Crystal record: HfMo2N3 (Immm)

HfMo2N3 was built from HfZr2N3 (Immm; itself made from ZrN by substitution) by replacing Zr by Mo.

How was it computed?
We optimised the atoms and lattice with plane-wave PBEsol in VASP, keeping the symmetry. For comparison we relaxed it with the machine-learned potential SevenNet-0.

Computing times, on virtual CPUs of a shared server
Method | k-points | One run
PBEsol (VASP) | 12×12×12 | 3.3 min on 1 CPU
r2SCAN+rVV10 (VASP) | 12×12×12 | 4.2 min on 4 CPUs
SevenNet-0 | n/a | under 1 s on 1 CPU
One run is the wall time to compute the 6-atom cell from scratch, at fixed geometry with those k-points, plus any analysis of its bands, orbitals and charges, which differs between methods.

A machine-learned potential finds that this structure, once disturbed, distorts and gains at least 43 meV per atom. The density of states is a broadened average over interpolated bands, and can be 20% or more from the value at the Fermi level itself.

Where are the atoms?
data_HfMo2N3
_symmetry_space_group_name_H-M 'Immm'
_symmetry_Int_Tables_number 71
_cell_length_a 3.047
_cell_length_b 4.331
_cell_length_c 9.599
_cell_angle_alpha 90
_cell_angle_beta 90
_cell_angle_gamma 90
loop_
_atom_site_label
_atom_site_fract_x
_atom_site_fract_y
_atom_site_fract_z
N1 0 0 0
N2 0 0 0.343
Mo1 0.5 0 0.1897
Hf1 0 0.5 0

What does the calculation predict?
Method | Formation energy (eV/atom) | Volume per atom (Å³) | Density of states at E_F (states/eV per atom)
PBEsol | −0.889 | 10.56 | 0.45
SevenNet-0 | −0.826 | 10.57 | n/a

It has no band gap in PBEsol, and the states at the Fermi level are mainly Mo d.

What is known of its stability?
At 0 K, SevenNet-0 finds it unstable, with imaginary vibration at the zone centre (down to 146i cm⁻¹).